Relaxed structures: CdZn6S7

In CdZn6S7, one Zn atom in 12 (site 3 of 3) was replaced by Ga or Sb. All runs used one cell of 28 atoms, in which the atoms and the lattice relaxed.

CdZn6S7 (C2), relaxed in r2SCAN:
{"group": "C2", "cell": {"a": 12.186, "b": 5.46, "c": 8.632, "beta": 98.18}, "sites": [["Cd", "2b", 0, 0.4295, 0.5], ["S", "2a", 0, 0.6706, 0], ["S", "4c", 0.0738, 0.1627, 0.7292], ["S", "4c", 0.1512, 0.6989, 0.4229], ["S", "4c", 0.2157, 0.1784, 0.1429], ["Zn", "4c", 0.073, 0.9278, 0.2066], ["Zn", "4c", 0.1444, 0.4273, 0.9316], ["Zn", "4c", 0.215, 0.9298, 0.6457]]}

CdZn6S7 (C2), relaxed in PBEsol:
{"group": "C2", "cell": {"a": 12.108, "b": 5.424, "c": 8.575, "beta": 98.18}, "sites": [["Cd", "2b", 0, 0.4294, 0.5], ["S", "2a", 0, 0.6708, 0], ["S", "4c", 0.0739, 0.1631, 0.7288], ["S", "4c", 0.1509, 0.6983, 0.423], ["S", "4c", 0.2156, 0.1784, 0.1429], ["Zn", "4c", 0.0729, 0.9279, 0.2067], ["Zn", "4c", 0.1444, 0.4276, 0.9314], ["Zn", "4c", 0.215, 0.9295, 0.6456]]}

CdZn6S7 (C2), relaxed in HSE06:
{"group": "C2", "cell": {"a": 12.262, "b": 5.492, "c": 8.682, "beta": 98.17}, "sites": [["Cd", "2b", 0, 0.4294, 0.5], ["S", "2a", 0, 0.6714, 0], ["S", "4c", 0.0737, 0.1639, 0.7281], ["S", "4c", 0.1506, 0.6973, 0.4234], ["S", "4c", 0.2156, 0.1783, 0.1429], ["Zn", "4c", 0.0728, 0.9279, 0.2073], ["Zn", "4c", 0.1442, 0.4273, 0.9315], ["Zn", "4c", 0.2149, 0.9299, 0.6456]]}

CdZn6S7 (C2), relaxed in HISS:
{"group": "C2", "cell": {"a": 12.184, "b": 5.457, "c": 8.627, "beta": 98.17}, "sites": [["Cd", "2b", 0, 0.4294, 0.5], ["S", "2a", 0, 0.6713, 0], ["S", "4c", 0.0737, 0.1638, 0.7282], ["S", "4c", 0.1506, 0.6974, 0.4234], ["S", "4c", 0.2155, 0.1783, 0.1428], ["Zn", "4c", 0.0728, 0.9279, 0.2072], ["Zn", "4c", 0.1443, 0.4273, 0.9315], ["Zn", "4c", 0.2149, 0.9298, 0.6456]]}

Ga substituting for Zn (site 3 of 3) in CdZn6S7 (C2), 1 in 12, relaxed in r2SCAN:
28
Lattice="6.1091 -2.7428 -0.0001 4.8815 2.7304 8.6112 -6.1124 -8.2357 0.0203" pbc="T T T"
Cd -0.017 -3.159 0.026
S -1.903 -7.065 0.634
S 4.168 -4.39 0.67
Zn 2.449 -5.87 1.266
Ga 2.473 -0.41 1.257
S 0.568 -10.051 2
S 0.635 -4.585 2
Zn -1.245 -5.859 2.532
Zn 4.857 -3.178 2.556
S 3.03 -7.249 3.087
S 3.042 -1.837 3.178
Zn 1.228 -8.619 3.745
Zn 1.222 -3.19 3.779
S -0.632 -7.289 4.288
S 5.496 -4.576 4.332
Zn 3.64 -5.903 4.917
Zn 3.668 -0.396 4.917
S 7.957 -1.777 5.516
S 1.836 -4.547 5.579
Zn -0.005 -5.906 6.073
Zn 6.136 -3.145 6.089
S 4.278 -1.845 6.639
S 4.251 -7.353 6.659
Zn 2.439 -3.1 7.328
Zn 8.55 -0.421 7.339
S 6.79 1.027 7.872
S 6.826 -4.391 7.952
Cd 4.887 -5.873 8.606

Ga substituting for Zn (site 3 of 3) in CdZn6S7 (C2), 1 in 12, relaxed in PBEsol:
28
Lattice="6.0765 -2.7272 -0.0011 4.855 2.7168 8.5522 -6.0748 -8.1778 0.0122" pbc="T T T"
Cd -0.017 -3.139 0.02
S -1.894 -7.031 0.631
S 4.152 -4.369 0.662
Ga 2.444 -0.404 1.244
Zn 2.438 -5.834 1.252
S 0.569 -9.975 1.979
S 0.634 -4.554 1.975
Zn -1.235 -5.82 2.512
Zn 4.833 -3.158 2.532
S 3.02 -7.2 3.06
S 3.028 -1.811 3.138
Zn 1.229 -8.554 3.716
Zn 1.217 -3.16 3.739
S -0.622 -7.236 4.257
S 5.47 -4.543 4.297
Zn 3.624 -5.86 4.878
Zn 3.648 -0.39 4.881
S 1.831 -4.51 5.53
S 7.916 -1.765 5.478
Zn 0.001 -5.856 6.028
Zn 6.103 -3.123 6.045
S 4.234 -7.297 6.611
S 4.254 -1.833 6.593
Zn 2.425 -3.082 7.275
Zn 8.509 -0.42 7.291
S 6.757 1.021 7.823
S 6.792 -4.363 7.893
Cd 4.864 -5.827 8.539

Ga substituting for Zn (site 3 of 3) in CdZn6S7 (C2), 1 in 12, relaxed in HSE06:
28
Lattice="6.1507 -2.7632 -0.002 4.9072 2.7397 8.6381 -6.1524 -8.2935 0.0342" pbc="T T T"
Cd -0.014 -3.179 0.027
S -1.91 -7.128 0.636
S 4.204 -4.441 0.668
Zn 2.464 -5.917 1.273
Ga 2.495 -0.392 1.275
S 0.568 -10.128 1.999
S 0.635 -4.619 1.997
Zn -1.252 -5.905 2.547
Zn 4.885 -3.207 2.561
S 3.047 -7.311 3.102
S 3.049 -1.857 3.172
Zn 1.229 -8.687 3.763
Zn 1.223 -3.22 3.796
S -0.636 -7.341 4.322
S 5.527 -4.615 4.348
Zn 3.661 -5.955 4.942
Zn 3.685 -0.403 4.923
S 8.004 -1.794 5.532
S 1.843 -4.59 5.606
Zn -0.006 -5.954 6.126
Zn 6.172 -3.173 6.113
S 4.276 -7.41 6.7
S 4.305 -1.854 6.661
Zn 2.457 -3.124 7.356
Zn 8.603 -0.43 7.371
S 6.834 1.032 7.935
S 6.86 -4.441 7.98
Cd 4.918 -5.92 8.64

Sb substituting for Zn (site 3 of 3) in CdZn6S7 (C2), 1 in 12, spin-polarized, relaxed in r2SCAN (doubtful: the k-mesh, or the interpolation on it, may be too coarse):
28
Lattice="6.1039 -2.7507 -0.0071 4.8532 2.7059 8.6374 -6.1332 -8.3173 0.1013" pbc="T T T"
Cd -0.079 -3.178 0.135
S -1.677 -6.842 0.549
S 4.098 -4.409 0.692
Sb -3.073 -8.968 1.273
Zn 2.403 -5.922 1.304
S 0.502 -10.19 2.057
S 0.621 -4.597 2.087
Zn -1.277 -5.847 2.612
Zn 4.844 -3.212 2.597
S 2.943 -7.317 3.141
S 3.007 -2.043 3.457
Zn 1.138 -8.754 3.76
Zn 1.119 -3.278 3.93
S -0.703 -7.36 4.33
S 5.417 -4.645 4.403
Zn 3.559 -5.979 4.982
Zn 3.636 -0.379 4.959
S 7.887 -1.811 5.499
S 1.759 -4.643 5.706
Zn -0.105 -5.986 6.138
Zn 6.069 -3.182 6.134
S 4.156 -7.454 6.723
S 4.269 -1.798 6.689
Zn 2.4 -3.038 7.306
Zn 8.503 -0.495 7.328
S 6.689 0.926 7.807
S 6.748 -4.442 7.994
Cd 4.866 -6.027 8.706

Sb substituting for Zn (site 3 of 3) in CdZn6S7 (C2), 1 in 12, spin-polarized, relaxed in PBEsol (doubtful: the k-mesh, or the interpolation on it, may be too coarse):
28
Lattice="6.0596 -2.7304 -0.0001 4.8297 2.6903 8.586 -6.0881 -8.2548 0.0874" pbc="T T T"
Cd -0.013 -8.681 0.07
Cd -0.086 -3.154 0.132
S -1.663 -6.783 0.545
S 4.066 -4.372 0.688
Sb -3.032 -8.913 1.261
Zn 2.385 -5.88 1.29
S 0.554 -10.138 2.017
S 0.62 -4.556 2.069
Zn -1.264 -5.797 2.597
Zn 4.829 -3.179 2.569
S 2.925 -7.255 3.121
S 3.008 -2.027 3.45
Zn 1.142 -8.693 3.723
Zn 1.118 -3.247 3.902
S -0.683 -7.306 4.291
S 5.386 -4.6 4.372
Zn 3.542 -5.925 4.946
Zn 3.62 -0.363 4.937
S 7.832 -1.793 5.472
S 1.754 -4.603 5.667
Zn -0.097 -5.94 6.091
Zn 6.027 -3.157 6.102
S 4.131 -7.391 6.674
S 4.238 -1.781 6.655
Zn 2.377 -3.011 7.26
Zn 8.444 -0.482 7.29
S 6.638 0.92 7.761
S 6.687 -4.413 7.952
